Relaxed structures: Ge

Films of Ge with (110) faces were cut to different thicknesses. Hydrogen caps every broken bond. The in-plane lattice was held at the bulk's, and all atoms relaxed.

The (110) surface of Ge (Ia-3), 5.0 Å film, hydrogen-capped, relaxed in PBE (GPAW):
16
Lattice="6.1157 0 0 -2.0386 5.7659 0 0 0 19.3408" pbc="T T F"
H 4.189 3.695 6.232
H 2.707 5.72 6.556
H 0.201 3.039 7.194
Ge 3.639 4.702 7.284
H 2.711 0.119 7.757
Ge 1.311 0.179 8.46
Ge 0.565 2.491 8.617
Ge 2.652 3.692 9.273
Ge 4.636 2.289 10.067
Ge 2.16 5.687 10.724
Ge -0.268 5.62 10.881
H 1.248 1.154 11.584
Ge -0.857 3.557 12.057
H 2.798 5.527 12.147
H 0.413 3.018 12.785
H 4.126 3.74 13.109

The (110) surface of Ge (Ia-3), 7.5 Å film, hydrogen-capped, relaxed in PBE (GPAW):
20
Lattice="6.1157 0 0 -2.0386 5.7659 0 0 0 21.8361" pbc="T T F"
H 4.234 3.786 6.327
H 4.855 0.101 6.598
H 0.383 3.038 7.035
Ge 3.695 4.823 7.358
H 2.811 0.108 7.854
Ge 1.404 0.253 8.537
Ge 0.639 2.56 8.508
Ge 2.657 3.798 9.319
Ge 4.681 2.356 9.903
Ge 4.289 0.035 10.837
Ge -0.212 5.731 10.999
Ge -0.604 3.41 11.933
Ge 1.42 1.968 12.517
Ge 3.438 3.206 13.328
Ge 2.673 5.513 13.3
H 1.266 5.658 13.982
Ge 0.382 0.943 14.478
H 3.694 2.728 14.801
H -0.778 5.665 15.238
H -0.157 1.98 15.509

The (110) surface of Ge (Ia-3), 10.0 Å film, hydrogen-capped, relaxed in PBE (GPAW):
24
Lattice="6.1157 0 0 -2.0386 5.7659 0 0 0 24.3315" pbc="T T F"
H 4.136 3.695 6.336
H 4.754 0.001 6.619
H 0.295 3.06 7.093
Ge 3.624 4.742 7.372
H 2.754 0.093 7.727
Ge 1.368 0.214 8.451
Ge 0.586 2.518 8.538
Ge 2.625 3.723 9.372
Ge 4.649 2.291 9.97
Ge -0.253 5.701 10.908
Ge 2.213 5.724 10.91
Ge -0.647 3.426 11.975
Ge 1.407 1.974 12.356
Ge 3.421 3.103 13.424
Ge 2.621 5.436 13.422
Ge 0.611 0.822 14.361
Ge 0.597 5.157 14.96
Ge 0.14 2.833 15.793
Ge 3.823 2.802 15.88
H 3.246 4.069 16.604
Ge 3.263 0.672 16.96
H 0.748 2.739 17.238
H 4.532 0.158 17.712
H 2.105 0.807 17.996
